Relaxed structures: Ti2PtZn

In Ti2PtZn, every Ti atom was replaced by Mn, Zr or Hf. Each began in the structure of Ti2PtZn, and the atoms and the lattice relaxed within its symmetry.

Hf2PtZn (P4mm), held on the lattice of Ti2PtZn, relaxed in PBE (VASP):
{"group": "P4mm", "cell": {"a": 3.23, "c": 6.051}, "sites": [["Hf", "1a", 0, 0, 0.3528], ["Hf", "1b", 0.5, 0.5, 0.6476], ["Pt", "1b", 0.5, 0.5, 0.1095], ["Zn", "1a", 0, 0, 0.8901]]}
